Relaxed structures from a DFT study of Ge on As's site in As2Se3 (C2/m)

They can include metastable forms and reference structures, such as a clean host or a free molecule. Learned potentials proposed many of the starting structures, and made any amorphous part.

A periodic cell (As19GeSe30, charge -1), relaxed in r2SCAN+rVV10 with forces of up to 0.14 eV/Å left:
50
Lattice="-0.8078 0 9.4708 6.8407 -9.333 0.0162 6.8407 9.333 0.0162" pbc="T T T"
Se 5.028 -5.561 0.307
Se 11.922 0 0.322
Se 5.032 5.57 0.307
Se 4.992 -1.839 0.355
Se 4.991 1.851 0.351
As 9.551 -3.729 1.298
As 9.604 0.005 1.325
As 9.549 3.734 1.3
As 2.635 -1.83 1.409
As 2.634 1.836 1.409
Se 7.029 -7.369 2.673
Se 7.065 -3.663 2.694
Se 7.116 0.002 2.712
Se 7.062 3.668 2.693
Se 7.027 7.375 2.675
Se 3.405 -3.733 3.219
Se 10.335 -1.865 3.212
Se 3.35 0.002 3.23
Se 10.332 1.871 3.212
Se 3.407 3.739 3.22
As 7.967 -5.575 4.035
As 7.966 5.579 4.034
As 8.093 -1.856 4.072
As 8.089 1.859 4.07
Ge 1.03 0.003 4.19
As 4.855 -5.561 5.42
As 4.774 -1.845 5.388
As 4.777 1.853 5.39
As 4.855 5.571 5.422
As 11.798 0.005 5.453
Se 9.464 -3.728 6.3
Se 2.553 -1.859 6.288
Se 9.52 0.004 6.296
Se 2.555 1.867 6.29
Se 9.467 3.736 6.303
Se 5.814 -3.684 6.742
Se 5.775 0.003 6.742
Se 5.818 3.691 6.74
Se 5.86 -7.425 6.787
Se 5.863 7.434 6.786
As 3.325 -3.681 8.197
As 10.234 -1.874 8.161
As 3.313 0.002 8.229
As 10.233 1.875 8.165
As 3.33 3.689 8.193
Se 7.863 -5.58 9.18
Se 7.915 -1.844 9.165
Se 0.982 0.003 9.217
Se 7.911 1.85 9.163
Se 7.858 5.582 9.179

A periodic cell (As19GeSe30, charge +1), relaxed in r2SCAN+rVV10 with forces of up to 0.12 eV/Å left:
50
Lattice="-0.8078 0 9.4708 6.8407 -9.333 0.0162 6.8407 9.333 0.0162" pbc="T T T"
Se 5.015 -5.555 0.275
Se 4.971 -1.887 0.273
Se 11.88 -0.002 0.316
Se 4.972 1.89 0.269
Se 5.015 5.555 0.272
As 9.472 -3.728 1.336
As 2.686 -1.88 1.324
As 9.547 -0.001 1.328
As 2.687 1.883 1.321
As 9.473 3.73 1.338
Se 7.107 -3.754 2.712
Se 7.122 0 2.694
Se 7.108 3.756 2.716
Se 3.764 0 3.048
Se 7.143 -7.621 3.1
Se 7.142 7.626 3.11
Se 3.459 -3.735 3.159
Se 10.307 -1.87 3.196
Se 10.308 1.87 3.197
Se 3.459 3.734 3.158
As 8.069 -1.864 4.064
As 8.07 1.864 4.064
As 8.109 -5.58 4.166
Ge 1.724 0.003 4.213
As 8.112 5.581 4.171
As 4.819 -5.604 5.415
As 4.835 -1.87 5.356
As 11.617 0.001 5.408
As 4.833 1.868 5.354
As 4.816 5.603 5.413
Se 2.499 -1.812 6.144
Se 2.498 1.81 6.143
Se 9.413 -3.7 6.281
Se 9.4 0 6.318
Se 9.414 3.7 6.283
Se 5.765 -0.001 6.709
Se 5.763 -7.47 6.784
Se 5.739 -3.695 6.792
Se 5.738 3.693 6.789
Se 5.76 7.471 6.784
As 3.3 -3.795 8.202
As 10.151 -1.847 8.183
As 3.269 -0.002 8.185
As 10.152 1.847 8.186
As 3.3 3.793 8.201
Se 0.995 -0.002 9.145
Se 7.825 -5.586 9.216
Se 7.82 -1.857 9.195
Se 7.822 1.855 9.194
Se 7.825 5.583 9.217

A periodic cell (As19GeSe30, net moment 1 μB), relaxed in r2SCAN+rVV10 with forces of up to 0.12 eV/Å left:
50
Lattice="-0.8078 0 9.4708 6.8407 -9.333 0.0162 6.8407 9.333 0.0162" pbc="T T T"
Se 5.023 -5.57 0.29
Se 5.002 -1.867 0.312
Se 11.895 0 0.322
Se 5.002 1.87 0.31
Se 5.022 5.572 0.29
As 9.509 -3.74 1.318
As 9.562 0 1.321
As 2.682 1.863 1.348
As 9.509 3.741 1.319
As 2.682 -1.861 1.351
Se 7.086 -3.718 2.701
Se 7.122 0 2.704
Se 7.087 3.719 2.701
Se 7.1 -7.474 2.855
Se 7.101 7.473 2.855
Se 3.539 0 3.128
Se 3.427 -3.725 3.186
Se 10.301 -1.87 3.212
Se 10.302 1.87 3.212
Se 3.428 3.724 3.186
As 8.034 -5.585 4.103
As 8.064 -1.87 4.077
As 8.064 1.869 4.076
As 8.034 5.584 4.104
Ge 1.372 -0.002 4.216
As 4.842 -5.593 5.433
As 4.815 -1.859 5.406
As 11.663 0 5.425
As 4.814 1.86 5.407
As 4.841 5.594 5.433
Se 2.544 -1.857 6.237
Se 2.545 1.858 6.238
Se 9.441 -3.724 6.3
Se 9.434 0.001 6.305
Se 9.442 3.725 6.301
Se 5.805 -0.001 6.746
Se 5.812 -7.467 6.779
Se 5.795 -3.708 6.787
Se 5.797 3.709 6.785
Se 5.812 7.468 6.778
As 3.323 -3.741 8.192
As 10.191 -1.857 8.179
As 3.3 -0.001 8.202
As 10.19 1.856 8.181
As 3.324 3.74 8.19
Se 7.848 -5.576 9.187
Se 7.86 -1.856 9.182
Se 1 -0.001 9.176
Se 7.86 1.853 9.182
Se 7.847 5.574 9.19

A periodic cell (As19GeSe30, charge -1), relaxed in r2SCAN+rVV10:
50
Lattice="-0.8078 0 9.4708 6.8407 -9.333 0.0162 6.8407 9.333 0.0162" pbc="T T T"
Se 5.006 -5.608 0.305
Se 5.03 -1.909 0.341
Se 11.846 -0.002 0.335
Se 5.031 1.907 0.335
Se 5.009 5.609 0.306
As 9.52 -3.747 1.336
As 2.711 -1.83 1.283
As 9.516 0 1.32
As 2.707 1.83 1.279
As 9.514 3.75 1.34
Se 7.088 -3.755 2.748
Se 7.059 -0.002 2.718
Se 7.083 3.755 2.746
Se 7.087 -7.463 2.759
Se 7.081 7.463 2.763
Se 3.456 -3.753 3.209
Se 10.28 -1.859 3.208
Se 3.461 -0.002 3.195
Se 10.278 1.857 3.206
Se 3.457 3.749 3.209
As 8.087 -5.622 4.128
As 8.046 -1.869 4.079
As 1.224 -0.002 4.082
As 8.042 1.866 4.075
As 8.087 5.624 4.129
As 4.814 -5.596 5.414
As 4.827 -1.878 5.403
As 11.656 -0.001 5.431
As 4.828 1.878 5.404
As 4.807 5.595 5.41
Se 2.589 -1.883 6.248
Se 9.422 -3.723 6.297
Se 9.414 0.001 6.277
Se 2.592 1.881 6.252
Se 9.427 3.723 6.301
Se 5.838 -0.003 6.716
Se 5.8 -7.47 6.767
Se 5.804 -3.74 6.768
Se 5.805 3.74 6.766
Se 5.799 7.469 6.764
Ge 3.371 -0.002 8.116
As 3.359 -3.714 8.198
As 10.171 -1.872 8.189
As 10.169 1.87 8.19
As 3.363 3.706 8.195
Se 7.867 -5.613 9.184
Se 7.843 -1.872 9.181
Se 0.986 -0.001 9.209
Se 7.842 1.868 9.182
Se 7.864 5.612 9.184

A periodic cell (As19GeSe30, atomic moments summing to 0.7 μB), relaxed in r2SCAN+rVV10:
50
Lattice="-0.8078 0 9.4708 6.8407 -9.333 0.0162 6.8407 9.333 0.0162" pbc="T T T"
Se 5.019 -5.611 0.316
Se 5.04 -1.862 0.295
Se 11.834 0 0.327
Se 5.042 1.862 0.293
Se 5.02 5.612 0.316
As 9.526 -3.736 1.329
As 2.716 -1.858 1.296
As 9.514 0 1.325
As 2.714 1.858 1.294
As 9.523 3.736 1.332
Se 7.091 -7.471 2.713
Se 7.069 -3.747 2.719
Se 7.062 -0.001 2.739
Se 7.068 3.745 2.718
Se 7.09 7.47 2.716
Se 3.45 -3.736 3.204
Se 10.269 -1.87 3.215
Se 3.462 -0.001 3.196
Se 10.268 1.868 3.213
Se 3.45 3.734 3.205
As 8.058 -5.617 4.09
As 8.034 -1.878 4.091
As 1.222 -0.001 4.064
As 8.033 1.875 4.089
As 8.059 5.617 4.092
As 4.825 -5.603 5.412
As 4.838 -1.878 5.398
As 11.665 0 5.435
As 4.839 1.877 5.398
As 4.823 5.603 5.408
Se 9.433 -3.74 6.304
Se 2.608 -1.854 6.293
Se 9.427 -0.001 6.3
Se 2.61 1.853 6.296
Se 9.433 3.74 6.306
Se 5.789 -7.47 6.784
Se 5.812 -3.739 6.768
Se 5.763 -0.002 6.788
Se 5.812 3.737 6.766
Se 5.789 7.469 6.782
Ge 3.342 0 8.145
As 3.366 -3.744 8.194
As 10.17 -1.868 8.189
As 10.169 1.867 8.189
As 3.369 3.739 8.194
Se 7.871 -5.609 9.183
Se 7.844 -1.874 9.193
Se 1.019 -0.001 9.184
Se 7.843 1.869 9.194
Se 7.87 5.606 9.183

A periodic cell (As19GeSe30, charge +1), relaxed in r2SCAN+rVV10:
50
Lattice="-0.8078 0 9.4708 6.8407 -9.333 0.0162 6.8407 9.333 0.0162" pbc="T T T"
Se 5.038 -5.582 0.273
Se 5.044 5.611 0.263
Se 11.903 0.016 0.422
Se 5.253 -1.995 0.504
Se 5.251 2.02 0.5
As 9.448 -3.641 1.312
As 2.822 -1.927 1.344
As 2.817 1.941 1.334
As 9.459 3.682 1.315
As 9.566 0.021 1.379
Se 7.11 -3.708 2.635
Se 7.038 0.02 2.644
Se 7.1 3.742 2.647
Se 7.177 -7.435 2.737
Se 7.176 7.454 2.732
Se 3.559 -3.718 3.213
Se 3.515 0.01 3.205
Se 10.219 1.867 3.246
Se 3.559 3.751 3.236
Se 10.217 -1.831 3.251
As 7.926 -1.853 4.007
As 7.93 1.886 4.013
As 1.267 0.009 4.098
As 8.167 -5.716 4.234
As 8.171 5.727 4.216
As 4.575 2.012 5.196
As 4.588 -1.943 5.259
As 4.884 -5.626 5.401
As 11.739 0.019 5.433
As 4.867 5.669 5.389
Se 2.37 -1.938 6.123
Se 2.37 1.963 6.107
Se 9.513 0.017 6.338
Se 9.459 -3.661 6.365
Se 9.473 3.699 6.359
Se 5.752 3.752 6.623
Se 5.76 -3.716 6.653
Se 5.87 -7.47 6.794
Se 5.864 7.503 6.789
Se 5.304 0.022 6.853
As 3.307 -3.896 8.113
As 3.31 3.931 8.112
As 10.249 -1.797 8.226
As 10.245 1.825 8.225
Ge 3.903 0.01 8.804
Se 1.533 0.026 8.934
Se 7.879 -5.546 9.218
Se 7.892 -1.83 9.162
Se 7.89 1.857 9.161
Se 7.878 5.576 9.21

A periodic cell (As39GeSe60, charge -1), relaxed in r2SCAN+rVV10:
100
Lattice="-13.6814 0 -0.0324 -6.0329 9.333 -9.487 -6.0329 -9.333 -9.487" pbc="T T T"
Se -13.877 0.001 -18.663
As -16.216 0.004 -17.687
Se -18.675 0.002 -16.27
Se -11.822 -1.869 -16.214
Se -11.822 1.869 -16.215
Se -15.438 -1.859 -15.814
Se -22.264 0 -15.833
Se -15.438 1.861 -15.814
As -17.676 -1.862 -14.892
As -17.676 1.868 -14.893
As -10.8 -3.729 -14.837
As -10.808 0 -14.842
As -10.801 3.73 -14.841
As -14.109 -3.736 -13.623
As -20.937 -1.875 -13.642
As -14.085 -0.001 -13.606
As -20.936 1.873 -13.641
As -14.108 3.733 -13.621
Se -9.491 -5.618 -12.686
Se -16.337 -3.729 -12.672
Se -9.497 -1.893 -12.713
Se -16.327 0 -12.686
Se -9.496 1.892 -12.71
Se -16.336 3.728 -12.671
Se -9.49 5.616 -12.683
Se -19.928 -3.737 -12.259
Se -19.894 -0.001 -12.313
Se -19.929 3.736 -12.258
Se -13.094 -5.598 -12.249
Se -13.081 -1.87 -12.247
Se -13.079 1.867 -12.247
Se -13.093 5.596 -12.248
Ge -8.669 -0.003 -10.863
As -8.722 -7.463 -10.801
As -15.557 -5.598 -10.814
As -8.691 -3.706 -10.783
As -15.555 -1.87 -10.816
As -15.555 1.861 -10.818
As -8.692 3.702 -10.781
As -15.556 5.591 -10.813
As -8.723 7.457 -10.8
Se -17.892 -1.869 -9.861
Se -17.89 1.866 -9.861
Se -11.058 -7.461 -9.823
Se -17.895 -5.607 -9.845
Se -11.043 -3.723 -9.827
Se -11.097 0.001 -9.776
Se -11.045 3.723 -9.825
Se -17.895 5.606 -9.846
Se -11.059 7.461 -9.821
Se -14.686 -7.465 -9.184
Se -7.845 -5.604 -9.175
Se -14.695 -3.735 -9.178
Se -7.832 -1.916 -9.152
Se -14.706 -0.001 -9.169
Se -7.834 1.911 -9.153
Se -14.696 3.733 -9.178
Se -7.846 5.606 -9.173
Se -14.686 7.466 -9.183
As -17.026 -7.46 -8.205
As -10.18 -5.577 -8.188
As -17.039 -3.73 -8.203
As -10.175 -1.823 -8.234
As -17.042 0.003 -8.217
As -10.177 1.829 -8.232
As -17.039 3.739 -8.204
As -10.181 5.583 -8.185
As -17.025 7.466 -8.206
Se -12.646 -5.595 -6.774
Se -12.655 -1.868 -6.756
Se -5.828 0 -6.754
Se -12.657 1.868 -6.756
Se -12.646 5.599 -6.772
Se -5.809 -3.741 -6.745
Se -5.808 3.742 -6.743
Se -16.232 -5.589 -6.364
Se -16.252 -1.862 -6.36
Se -16.252 1.861 -6.362
Se -16.233 5.589 -6.365
Se -9.408 -3.748 -6.297
Se -9.395 0 -6.337
Se -9.407 3.749 -6.296
As -11.642 -3.73 -5.392
As -4.808 -1.869 -5.39
As -11.64 0.001 -5.415
As -4.808 1.87 -5.39
As -11.642 3.733 -5.393
As -14.904 -3.73 -4.138
As -8.069 -1.871 -4.131
As -14.907 -0.003 -4.137
As -8.069 1.868 -4.131
As -14.903 3.726 -4.137
Se -10.3 -1.867 -3.193
Se -3.463 -0.001 -3.187
Se -10.301 1.866 -3.194
Se -13.902 -1.865 -2.764
Se -7.062 -0.001 -2.756
Se -13.902 1.862 -2.763
As -9.523 -0.003 -1.327
Se -11.861 -0.001 -0.352

A periodic cell (As39GeSe60, charge +1), relaxed in r2SCAN+rVV10:
100
Lattice="-13.6814 0 -0.0324 -6.0329 9.333 -9.487 -6.0329 -9.333 -9.487" pbc="T T T"
Se -13.87 0.012 -18.59
As -16.227 0.002 -17.625
Se -11.785 -1.88 -16.162
Se -18.665 -0.005 -16.203
Se -11.791 1.9 -16.148
Se -15.422 -1.886 -15.824
Se -22.245 0.004 -15.846
Se -15.437 1.891 -15.815
As -17.648 -1.893 -14.854
As -10.792 0.004 -14.82
As -17.66 1.876 -14.847
As -10.712 -3.631 -14.71
As -10.761 3.624 -14.658
As -21.177 2.134 -14.003
As -21.076 -1.935 -13.724
As -14.151 0.008 -13.666
As -14.088 -3.749 -13.635
As -14.096 3.743 -13.611
Se -9.641 -1.957 -12.864
Se -9.621 1.945 -12.876
Se -16.327 -3.755 -12.732
Se -16.383 0.001 -12.731
Se -16.342 3.751 -12.709
Se -9.49 -5.65 -12.644
Se -9.503 5.671 -12.615
Se -19.992 3.812 -12.453
Se -13.1 -5.615 -12.255
Se -19.974 -3.775 -12.347
Se -13.126 -1.852 -12.27
Se -13.117 1.858 -12.272
Se -13.108 5.606 -12.234
Se -20.378 -0.064 -12.127
As -8.795 -3.875 -10.877
As -8.757 3.866 -10.912
As -8.707 -7.527 -10.773
As -15.545 -5.591 -10.817
As -15.54 -1.891 -10.849
As -15.567 1.899 -10.827
As -15.557 5.584 -10.799
As -8.701 7.526 -10.763
Ge -8.26 -0.043 -10.269
Se -10.65 -0.004 -10.11
Se -17.911 -5.601 -9.86
Se -11.079 -3.776 -9.851
Se -17.916 -1.912 -9.87
Se -17.912 1.884 -9.87
Se -11.047 3.763 -9.862
Se -11.056 -7.495 -9.823
Se -17.919 5.613 -9.83
Se -11.049 7.491 -9.813
Se -14.678 -3.718 -9.261
Se -14.685 -7.464 -9.212
Se -7.875 -5.577 -9.202
Se -14.682 -0.001 -9.219
Se -14.69 3.721 -9.234
Se -7.849 5.572 -9.215
Se -14.684 7.461 -9.205
Se -7.713 1.946 -9.071
Se -7.749 -2.002 -9.006
As -17.138 -3.661 -8.293
As -17.038 -7.489 -8.241
As -10.231 -5.622 -8.221
As -10.151 -1.912 -8.177
As -17.001 0.02 -8.198
As -10.131 1.896 -8.224
As -17.127 3.709 -8.213
As -10.207 5.612 -8.22
As -17.028 7.449 -8.2
Se -5.845 -0.011 -6.852
Se -12.657 -5.606 -6.785
Se -5.753 -3.734 -6.804
Se -12.657 -1.86 -6.816
Se -12.63 1.856 -6.837
Se -5.781 3.705 -6.814
Se -12.623 5.59 -6.798
Se -9.434 -3.705 -6.374
Se -16.288 -1.834 -6.382
Se -9.424 -0.011 -6.357
Se -16.294 1.839 -6.387
Se -9.395 3.7 -6.383
Se -16.19 5.583 -6.323
Se -16.168 -5.55 -6.198
As -4.88 -1.868 -5.48
As -4.903 1.858 -5.486
As -11.683 -3.712 -5.432
As -11.656 0.003 -5.422
As -11.642 3.701 -5.445
As -14.895 -3.599 -4.156
As -14.876 3.685 -4.152
As -8.078 -1.869 -4.127
As -14.871 0.019 -4.107
As -8.072 1.856 -4.139
Se -10.317 -1.858 -3.218
Se -3.433 0.003 -3.151
Se -10.308 1.853 -3.237
Se -13.874 -1.808 -2.72
Se -7.091 -0.009 -2.737
Se -13.875 1.86 -2.738
As -9.512 -0.009 -1.362
Se -11.869 0.023 -0.303

A periodic cell (As39GeSe60, atomic moments summing to 0.7 μB), relaxed in r2SCAN+rVV10:
100
Lattice="-13.6814 0 -0.0324 -6.0329 9.333 -9.487 -6.0329 -9.333 -9.487" pbc="T T T"
Se -13.879 0 -18.662
As -16.214 0.003 -17.687
Se -18.674 0.001 -16.254
Se -11.835 -1.865 -16.244
Se -11.835 1.866 -16.244
Se -15.435 -1.866 -15.821
Se -22.276 0.001 -15.838
Se -15.433 1.867 -15.82
As -10.831 -3.73 -14.868
As -17.669 -1.868 -14.885
As -10.83 0 -14.873
As -17.668 1.869 -14.886
As -10.832 3.732 -14.869
As -14.097 -3.734 -13.612
As -20.924 -1.871 -13.627
As -14.093 -0.001 -13.601
As -20.923 1.87 -13.628
As -14.096 3.733 -13.612
Se -9.484 -5.592 -12.666
Se -16.331 -3.732 -12.679
Se -9.467 -1.841 -12.656
Se -16.334 0 -12.68
Se -9.466 1.84 -12.656
Se -16.33 3.73 -12.678
Se -9.484 5.589 -12.666
Se -19.916 -3.735 -12.258
Se -19.916 3.734 -12.259
Se -13.088 -5.599 -12.24
Se -13.088 -1.866 -12.233
Se -19.958 0 -12.228
Se -13.089 1.864 -12.234
Se -13.087 5.598 -12.24
As -8.712 -7.464 -10.802
As -15.551 -5.601 -10.816
As -8.694 -3.728 -10.788
As -15.551 -1.868 -10.816
Ge -8.713 -0.002 -10.813
As -15.55 1.863 -10.816
As -8.695 3.724 -10.788
As -15.549 5.596 -10.817
As -8.713 7.458 -10.802
Se -11.046 -7.46 -9.825
Se -17.888 -5.597 -9.841
Se -11.039 -3.725 -9.825
Se -17.89 -1.866 -9.834
Se -11.073 0 -9.805
Se -17.889 1.866 -9.835
Se -11.04 3.723 -9.826
Se -17.886 5.595 -9.84
Se -11.046 7.461 -9.824
Se -14.683 -7.466 -9.187
Se -7.839 -5.591 -9.171
Se -14.685 -3.731 -9.186
Se -7.837 -1.852 -9.19
Se -14.689 -0.001 -9.181
Se -7.837 1.851 -9.19
Se -14.684 3.732 -9.186
Se -7.839 5.591 -9.17
Se -14.682 7.466 -9.187
As -17.021 -7.465 -8.213
As -10.178 -5.59 -8.189
As -17.021 -3.731 -8.207
As -10.18 -1.845 -8.208
As -17.02 0.002 -8.204
As -10.182 1.848 -8.208
As -17.02 3.735 -8.208
As -10.178 5.593 -8.188
As -17.021 7.47 -8.213
Se -12.638 -5.597 -6.772
Se -12.637 -1.866 -6.775
Se -12.637 1.866 -6.776
Se -12.638 5.598 -6.772
Se -5.804 -3.732 -6.749
Se -5.806 0 -6.737
Se -5.802 3.733 -6.749
Se -16.244 -5.602 -6.34
Se -9.391 -3.735 -6.324
Se -16.238 -1.869 -6.343
Se -9.394 0 -6.326
Se -16.236 1.868 -6.342
Se -9.391 3.737 -6.324
Se -16.243 5.603 -6.34
As -11.627 -3.729 -5.403
As -4.792 -1.868 -5.376
As -11.632 0 -5.405
As -4.79 1.87 -5.375
As -11.627 3.73 -5.403
As -14.897 -3.736 -4.142
As -8.06 -1.869 -4.126
As -14.898 -0.001 -4.142
As -8.06 1.867 -4.125
As -14.898 3.734 -4.142
Se -10.295 -1.867 -3.193
Se -3.453 -0.001 -3.176
Se -10.295 1.867 -3.194
Se -13.894 -1.868 -2.772
Se -7.057 -0.001 -2.751
Se -13.895 1.866 -2.772
As -9.516 -0.002 -1.33
Se -11.855 0 -0.354

A periodic cell (As19GeSe30, charge +1), relaxed in r2SCAN+rVV10:
50
Lattice="-0.8078 0 9.4708 6.8407 -9.333 0.0162 6.8407 9.333 0.0162" pbc="T T T"
Se 5.028 -5.607 0.32
Se 5.042 -1.798 0.251
Se 11.842 0.003 0.327
Se 5.049 1.793 0.259
Se 5.033 5.604 0.321
As 9.55 -3.718 1.326
As 2.712 -1.869 1.315
As 9.528 -0.002 1.334
As 2.716 1.866 1.314
As 9.543 3.714 1.323
Se 7.065 -7.469 2.648
Se 7.047 -3.745 2.702
Se 7.05 -0.006 2.742
Se 7.046 3.739 2.705
Se 7.067 7.467 2.656
Se 3.445 -3.714 3.217
Se 10.282 -1.879 3.245
Se 3.439 -0.002 3.23
Se 10.278 1.873 3.238
Se 3.445 3.707 3.224
As 8.021 -5.623 4.048
As 1.172 0 4.01
As 8.033 -1.884 4.076
As 8.03 1.876 4.075
As 8.025 5.615 4.054
As 4.834 -5.62 5.41
As 4.829 -1.899 5.39
As 11.663 -0.001 5.435
As 4.838 1.893 5.395
As 4.837 5.617 5.41
Se 9.447 -3.76 6.32
Se 9.435 -0.003 6.324
Se 9.441 3.752 6.315
Se 2.621 -1.779 6.371
Se 2.628 1.774 6.375
Se 5.791 -7.47 6.789
Se 5.822 -3.737 6.756
Se 5.646 -0.005 6.84
Se 5.831 3.731 6.755
Se 5.798 7.469 6.783
As 3.375 -3.759 8.181
As 10.195 -1.858 8.178
Ge 3.32 0.002 8.167
As 10.191 1.854 8.18
As 3.388 3.75 8.183
Se 7.898 -5.595 9.192
Se 7.869 -1.873 9.196
Se 1.038 -0.003 9.162
Se 7.863 1.86 9.199
Se 7.886 5.592 9.192

A periodic cell (As19GeSe30, charge +1), relaxed in r2SCAN+rVV10:
50
Lattice="-0.8078 0 9.4708 6.8407 -9.333 0.0162 6.8407 9.333 0.0162" pbc="T T T"
Se 5.016 -1.779 0.192
Se 5.037 1.816 0.245
Se 5.033 -5.571 0.283
Se 11.852 0.023 0.328
Se 5.039 5.61 0.33
As 9.534 -3.691 1.308
As 2.682 -1.843 1.262
As 9.531 0.022 1.337
As 2.704 1.887 1.294
As 9.547 3.732 1.297
Se 7.066 -7.448 2.634
Se 7.037 -3.715 2.657
Se 7.051 0.011 2.701
Se 7.059 3.743 2.687
Se 7.073 7.475 2.656
Se 3.453 -3.71 3.224
Se 10.256 -1.868 3.233
Se 3.418 0.014 3.196
Se 10.271 1.875 3.217
Se 3.418 3.736 3.22
As 7.999 -5.596 4.027
As 7.998 -1.865 4.048
As 1.168 0.011 4.009
As 8.023 1.893 4.054
As 8.041 5.618 4.053
As 4.762 -1.88 5.323
As 4.81 -5.606 5.382
As 11.678 0.004 5.438
As 4.8 1.915 5.361
As 4.837 5.627 5.41
Se 9.45 -3.734 6.322
Se 2.565 -1.786 6.317
Se 9.454 -0.005 6.335
Se 9.415 3.742 6.287
Se 2.6 1.825 6.351
Se 5.771 -3.711 6.711
Se 5.819 3.732 6.735
Se 5.792 -7.452 6.776
Se 5.617 0.014 6.8
Se 5.806 7.48 6.787
As 3.348 -3.751 8.133
Ge 3.324 0.044 8.125
As 10.198 -1.843 8.177
As 10.203 1.858 8.179
As 3.382 3.797 8.193
Se 1.029 0.015 9.147
Se 7.883 -5.577 9.172
Se 7.865 -1.856 9.181
Se 7.866 1.872 9.195
Se 7.855 5.596 9.173

A periodic cell (As19GeSe30, charge +1), relaxed in r2SCAN+rVV10:
50
Lattice="-0.8078 0 9.4708 6.8407 -9.333 0.0162 6.8407 9.333 0.0162" pbc="T T T"
Se 5.02 -1.825 0.18
Se 5.004 -5.555 0.254
Se 11.889 0.014 0.358
Se 5.137 1.875 0.39
Se 5.09 5.619 0.375
As 9.588 -3.698 1.32
As 2.709 -1.847 1.285
As 9.457 3.706 1.322
As 9.558 0.002 1.356
As 2.737 1.919 1.369
Se 7.116 -7.447 2.642
Se 7.06 -3.738 2.667
Se 7.057 -0.046 2.682
Se 7.082 3.722 2.71
Se 7.134 7.471 2.76
Se 3.523 -3.733 3.201
Se 3.47 0.023 3.206
Se 10.25 1.844 3.22
Se 10.266 -1.895 3.284
Se 3.435 3.708 3.262
As 7.994 -5.603 4.041
As 7.978 1.866 4.033
As 7.998 -1.883 4.06
As 1.233 0.004 4.07
As 8.176 5.68 4.202
As 4.674 -1.939 5.262
As 4.805 -5.651 5.391
As 11.693 -0.013 5.439
As 4.86 1.879 5.434
As 4.912 5.599 5.424
Se 2.459 -1.892 6.159
Se 9.396 3.671 6.292
Se 9.527 -3.774 6.355
Se 9.474 -0.041 6.359
Se 2.664 1.763 6.459
Se 5.717 -3.738 6.685
Se 5.792 -7.473 6.798
Se 5.885 3.71 6.78
Se 5.869 7.472 6.776
Se 5.58 -0.065 6.853
As 3.267 -3.83 8.103
As 10.236 -1.843 8.196
As 10.216 1.84 8.214
As 3.431 3.827 8.218
Ge 3.461 0.172 8.337
Se 7.938 -5.565 9.189
Se 7.912 -1.892 9.18
Se 1.115 0.02 9.15
Se 7.859 1.821 9.209
Se 7.811 5.586 9.214

A periodic cell (As39GeSe60, charge +1), relaxed in r2SCAN+rVV10:
100
Lattice="-13.6814 0 -0.0324 -6.0329 9.333 -9.487 -6.0329 -9.333 -9.487" pbc="T T T"
Se -13.903 0.012 -18.655
As -16.236 0.022 -17.685
Se -11.854 -1.854 -16.266
Se -11.877 1.882 -16.288
Se -18.7 0.013 -16.234
Se -15.446 -1.856 -15.819
Se -22.308 0.025 -15.84
Se -15.449 1.888 -15.829
As -10.862 -3.716 -14.871
As -17.678 -1.857 -14.875
As -10.879 0.021 -14.914
As -17.683 1.889 -14.891
As -10.894 3.743 -14.906
As -20.966 -1.873 -13.663
As -14.113 -3.723 -13.613
As -14.127 0.013 -13.599
As -20.919 1.892 -13.618
As -14.098 3.749 -13.607
Se -9.509 -5.567 -12.656
Se -16.351 -3.721 -12.689
Se -16.364 0.017 -12.673
Se -16.332 3.746 -12.682
Se -9.469 -1.768 -12.6
Se -9.444 1.803 -12.593
Se -9.484 5.568 -12.644
Se -19.942 -3.717 -12.297
Se -19.912 3.746 -12.255
Se -13.107 -5.589 -12.245
Se -13.122 -1.849 -12.231
Se -20.054 0.023 -12.154
Se -13.116 1.874 -12.221
Se -13.092 5.609 -12.239
As -8.722 -7.463 -10.806
As -15.566 -5.594 -10.828
As -8.71 -3.74 -10.795
As -15.563 -1.855 -10.821
Ge -8.731 0.016 -10.807
As -15.542 1.881 -10.813
As -8.703 3.759 -10.768
As -15.549 5.609 -10.817
As -8.724 7.461 -10.801
Se -11.06 -7.451 -9.83
Se -17.905 -5.576 -9.847
Se -11.056 -3.713 -9.831
Se -17.907 -1.846 -9.809
Se -11.059 0.012 -9.841
Se -17.897 1.89 -9.792
Se -11.045 3.734 -9.823
Se -17.886 5.59 -9.825
Se -11.055 7.468 -9.825
Se -14.698 -7.449 -9.193
Se -7.849 -5.572 -9.172
Se -14.694 -3.716 -9.198
Se -7.854 -1.785 -9.238
Se -14.68 0.007 -9.192
Se -7.844 1.797 -9.217
Se -14.672 3.736 -9.195
Se -14.683 7.481 -9.187
Se -7.843 5.592 -9.15
As -17.036 -7.448 -8.225
As -10.194 -5.588 -8.194
As -17.025 -3.714 -8.218
As -10.204 -1.851 -8.204
As -17.003 0.004 -8.18
As -10.196 1.867 -8.188
As -17.017 3.732 -8.222
As -10.191 5.618 -8.181
As -17.02 7.496 -8.212
Se -12.655 -5.583 -6.781
Se -5.824 -3.711 -6.764
Se -12.633 -1.855 -6.802
Se -12.629 1.875 -6.793
Se -12.645 5.609 -6.765
Se -5.792 0.012 -6.723
Se -5.792 3.737 -6.742
Se -16.286 -5.605 -6.311
Se -9.397 -3.715 -6.35
Se -16.244 -1.873 -6.333
Se -9.41 0.007 -6.314
Se -16.228 1.876 -6.311
Se -9.394 3.736 -6.335
Se -16.244 5.641 -6.261
As -11.637 -3.718 -5.421
As -4.799 -1.863 -5.371
As -11.643 0.007 -5.4
As -11.632 3.738 -5.402
As -4.779 1.878 -5.35
As -14.927 3.739 -4.164
As -14.894 -3.73 -4.133
As -8.066 -1.856 -4.123
As -14.899 0.002 -4.138
As -8.075 1.873 -4.128
Se -10.302 -1.862 -3.191
Se -3.458 -0.005 -3.166
Se -10.312 1.874 -3.194
Se -13.898 -1.868 -2.767
Se -13.912 1.872 -2.781
Se -7.068 0.009 -2.75
As -9.516 0.004 -1.337
Se -11.863 -0.004 -0.348
